Relaxed structures: YScIn2N4

In YScIn2N4, every In atom was replaced by Al or Ga. Each began in the structure of YScIn2N4, and the atoms and the lattice relaxed within its symmetry.

YScIn2N4 (R-3m), relaxed in PBEsol (VASP):
{"group": "R-3m", "cell": {"a": 3.314, "c": 63.804}, "sites": [["In", "6c", 0, 0, 0.1877], ["In", "6c", 0, 0, 0.3123], ["N", "3a", 0, 0, 0], ["N", "3b", 0, 0, 0.5], ["N", "6c", 0, 0, 0.1246], ["N", "6c", 0, 0, 0.2477], ["N", "6c", 0, 0, 0.3753], ["Sc", "6c", 0, 0, 0.439], ["Y", "6c", 0, 0, 0.0633]]}

YScGa2N4 (R-3m), held on the lattice of YScIn2N4, relaxed in PBEsol (VASP):
{"group": "R-3m", "cell": {"a": 3.314, "c": 63.804}, "sites": [["Ga", "6c", 0, 0, 0.1866], ["Ga", "6c", 0, 0, 0.3134], ["N", "3a", 0, 0, 0], ["N", "3b", 0, 0, 0.5], ["N", "6c", 0, 0, 0.1274], ["N", "6c", 0, 0, 0.2522], ["N", "6c", 0, 0, 0.3728], ["Sc", "6c", 0, 0, 0.0599], ["Y", "6c", 0, 0, 0.438]]}
